Relaxed structures from a DFT study of Al on Ga's site in Ga2O3 (R-3c)

They can include metastable forms and reference structures, such as a clean host or a free molecule. Learned potentials proposed many of the starting structures, and made any amorphous part.

A periodic cell (AlGa31O48), relaxed in DD-RSH-CAM:
80
Lattice="-4.9855 -8.6352 0 -9.971 0 0 -4.9855 -2.8784 -8.9624" pbc="T T T"
Ga -9.966 -8.655 -8.657
Ga -14.954 -8.636 -8.673
Ga -12.479 -4.311 -8.657
Ga -7.46 -4.307 -8.656
O -13.962 -10.08 -7.847
O -9.022 -10.124 -7.825
O -16.698 -8.771 -7.847
O -11.708 -8.763 -7.844
O -14.201 -7.054 -7.846
O -9.217 -7.073 -7.84
O -11.485 -5.751 -7.841
O -6.494 -5.762 -7.845
O -14.222 -4.392 -7.825
O -9.203 -4.446 -7.841
O -6.661 -2.753 -7.825
O -11.703 -2.745 -7.843
Ga -12.463 -7.197 -7.017
Ga -7.476 -7.199 -7.017
Ga -9.967 -2.879 -7.017
Al -4.983 -2.879 -6.972
Ga -17.459 -10.086 -6.433
Ga -12.446 -10.08 -6.433
Ga -9.969 -5.758 -6.428
Ga -14.958 -5.742 -6.432
O -15.714 -10.209 -5.606
O -10.697 -10.224 -5.631
O -13.216 -8.513 -5.605
O -8.232 -8.512 -5.606
O -15.933 -7.192 -5.605
O -10.95 -7.199 -5.602
O -13.221 -5.889 -5.606
O -8.23 -5.889 -5.603
O -10.727 -4.19 -5.602
O -5.74 -4.16 -5.63
O -13.47 -2.895 -5.631
O -8.454 -2.877 -5.606
Ga -14.955 -8.637 -4.781
Ga -9.967 -8.643 -4.782
Ga -12.468 -4.318 -4.782
Ga -7.472 -4.315 -4.782
Ga -12.46 -7.199 -4.188
Ga -7.474 -7.196 -4.188
Ga -9.97 -2.879 -4.188
Ga -4.983 -2.879 -4.183
O -11.475 -8.642 -3.371
O -6.495 -8.636 -3.363
O -14.196 -7.325 -3.363
O -9.209 -7.327 -3.361
O -11.709 -5.627 -3.36
O -6.718 -5.618 -3.371
O -8.987 -4.316 -3.361
O -4.007 -4.322 -3.366
O -11.712 -3.01 -3.371
O -6.719 -3.003 -3.365
O -9.213 -1.309 -3.362
O -4.224 -1.311 -3.365
Ga -9.969 -5.759 -2.537
Ga -4.986 -5.76 -2.531
Ga -7.475 -1.438 -2.531
Ga -2.488 -1.443 -2.53
Ga -14.954 -8.636 -1.947
Ga -9.965 -8.636 -1.945
Ga -12.464 -4.323 -1.945
Ga -7.478 -4.315 -1.945
O -13.215 -8.769 -1.128
O -8.224 -8.769 -1.111
O -10.725 -7.07 -1.122
O -5.742 -7.068 -1.128
O -13.446 -5.765 -1.11
O -8.457 -5.756 -1.121
O -10.725 -4.452 -1.122
O -5.741 -4.45 -1.123
O -3.247 -2.755 -1.123
O -8.238 -2.745 -1.11
O -10.951 -1.442 -1.127
O -5.962 -1.439 -1.122
Ga -12.464 -7.206 -0.292
Ga -7.469 -7.195 -0.292
Ga -9.977 -2.875 -0.292
Ga -4.983 -2.88 -0.295

A periodic cell (AlGa31O48, charge +1, net moment 1 μB), relaxed in DD-RSH-CAM:
80
Lattice="-4.9855 -8.6352 0 -9.971 0 0 -4.9855 -2.8784 -8.9624" pbc="T T T"
Ga -14.922 -8.614 -8.673
Ga -10.037 -8.557 -8.75
Ga -7.468 -4.315 -8.663
Ga -12.504 -4.296 -8.645
O -13.97 -10.076 -7.85
O -16.708 -8.802 -7.871
O -11.719 -8.749 -7.861
O -9.229 -7.072 -7.857
O -11.493 -5.737 -7.851
O -14.194 -7.048 -7.844
O -6.5 -5.774 -7.847
O -14.242 -4.387 -7.807
O -9.214 -4.442 -7.848
O -6.69 -2.782 -7.804
O -11.74 -2.706 -7.84
O -9.229 -10.114 -7.704
Ga -12.457 -7.186 -7.011
Ga -7.488 -7.218 -7.038
Ga -9.956 -2.883 -7.013
Al -5.08 -2.994 -6.879
Ga -17.389 -10.122 -6.376
Ga -12.458 -10.079 -6.445
Ga -14.957 -5.787 -6.433
Ga -9.969 -5.758 -6.435
O -10.694 -10.232 -5.652
O -8.238 -8.558 -5.659
O -15.677 -10.215 -5.59
O -13.209 -8.515 -5.607
O -15.939 -7.222 -5.614
O -10.944 -7.203 -5.61
O -13.219 -5.894 -5.6
O -8.229 -5.905 -5.614
O -10.725 -4.188 -5.613
O -5.739 -4.2 -5.604
O -13.47 -2.906 -5.621
O -8.446 -2.882 -5.599
Ga -14.933 -8.634 -4.764
Ga -9.961 -8.646 -4.795
Ga -12.455 -4.328 -4.776
Ga -7.481 -4.328 -4.779
Ga -12.448 -7.2 -4.197
Ga -7.461 -7.198 -4.203
Ga -9.955 -2.873 -4.181
Ga -4.964 -2.887 -4.146
O -11.472 -8.643 -3.37
O -6.484 -8.634 -3.37
O -14.185 -7.323 -3.359
O -9.194 -7.336 -3.394
O -11.699 -5.634 -3.351
O -6.718 -5.624 -3.377
O -8.977 -4.313 -3.363
O -3.99 -4.33 -3.353
O -11.698 -3.007 -3.373
O -6.707 -3.003 -3.367
O -4.208 -1.312 -3.371
O -9.196 -1.299 -3.34
Ga -9.945 -5.761 -2.555
Ga -4.99 -5.764 -2.567
Ga -7.457 -1.443 -2.534
Ga -2.465 -1.443 -2.529
Ga -9.931 -8.654 -1.98
Ga -7.482 -4.303 -1.951
Ga -14.946 -8.627 -1.941
Ga -12.455 -4.316 -1.945
O -10.648 -7.07 -1.16
O -5.734 -4.416 -1.151
O -8.213 -8.769 -1.121
O -13.232 -8.699 -1.052
O -5.741 -7.052 -1.119
O -13.44 -5.777 -1.081
O -8.44 -5.747 -1.127
O -10.719 -4.455 -1.117
O -3.247 -2.751 -1.126
O -8.237 -2.721 -1.113
O -10.943 -1.436 -1.124
O -5.974 -1.407 -1.125
Ga -12.323 -7.167 -0.393
Ga -7.477 -7.202 -0.294
Ga -9.98 -2.87 -0.293
Ga -4.989 -2.838 -0.3

A periodic cell (AlGa31O48, charge +1, net moment 1 μB), relaxed in HSE06:
80
Lattice="-4.9855 -8.6352 0 -9.971 0 0 -4.9855 -2.8784 -8.9624" pbc="T T T"
Ga -14.954 -8.668 -8.668
Ga -9.973 -8.644 -8.659
Ga -12.385 -4.298 -8.724
Ga -7.445 -4.293 -8.641
O -16.698 -8.764 -7.854
O -14.225 -7.029 -7.867
O -11.484 -5.743 -7.853
O -11.689 -2.738 -7.861
O -13.966 -10.086 -7.846
O -9.036 -10.091 -7.811
O -11.719 -8.753 -7.847
O -9.21 -7.068 -7.848
O -6.446 -5.744 -7.838
O -9.194 -4.447 -7.848
O -6.654 -2.74 -7.813
O -14.117 -4.233 -7.69
Ga -12.477 -7.179 -7.039
Ga -7.486 -7.202 -7.019
Ga -9.966 -2.888 -7.016
Al -5.039 -2.757 -6.901
Ga -17.452 -10.074 -6.451
Ga -12.488 -10.061 -6.429
Ga -15.014 -5.772 -6.376
Ga -9.973 -5.76 -6.431
O -13.476 -2.912 -5.672
O -15.726 -10.21 -5.608
O -10.732 -10.209 -5.611
O -13.241 -8.496 -5.614
O -8.242 -8.518 -5.602
O -15.958 -7.216 -5.592
O -10.966 -7.196 -5.613
O -13.253 -5.866 -5.648
O -8.235 -5.892 -5.612
O -10.736 -4.194 -5.609
O -5.759 -4.148 -5.624
O -8.464 -2.876 -5.601
Ga -14.967 -8.654 -4.769
Ga -9.977 -8.633 -4.786
Ga -12.47 -4.331 -4.792
Ga -7.495 -4.322 -4.78
Ga -12.473 -7.214 -4.198
Ga -7.48 -7.212 -4.177
Ga -9.982 -2.888 -4.192
Ga -5.012 -2.897 -4.144
O -11.482 -8.644 -3.376
O -14.205 -7.333 -3.37
O -9.216 -7.341 -3.365
O -11.727 -5.641 -3.387
O -6.73 -5.631 -3.372
O -9.003 -4.321 -3.351
O -4.018 -4.334 -3.376
O -11.719 -3.013 -3.372
O -6.745 -3.013 -3.352
O -9.224 -1.322 -3.357
O -4.23 -1.331 -3.377
O -6.5 -8.656 -3.341
Ga -9.984 -5.778 -2.558
Ga -7.485 -1.432 -2.563
Ga -5.004 -5.777 -2.534
Ga -2.506 -1.456 -2.537
Ga -12.499 -4.339 -1.972
Ga -14.956 -8.644 -1.939
Ga -9.958 -8.641 -1.947
Ga -7.484 -4.322 -1.938
O -10.767 -4.51 -1.157
O -13.211 -8.774 -1.119
O -8.211 -8.779 -1.116
O -10.728 -7.087 -1.127
O -5.744 -7.075 -1.125
O -13.458 -5.772 -1.123
O -8.468 -5.759 -1.117
O -5.745 -4.447 -1.126
O -3.221 -2.757 -1.124
O -8.255 -2.74 -1.076
O -10.89 -1.454 -1.051
O -5.948 -1.459 -1.147
Ga -10.015 -3.003 -0.385
Ga -12.47 -7.194 -0.302
Ga -7.469 -7.194 -0.298
Ga -4.955 -2.892 -0.302
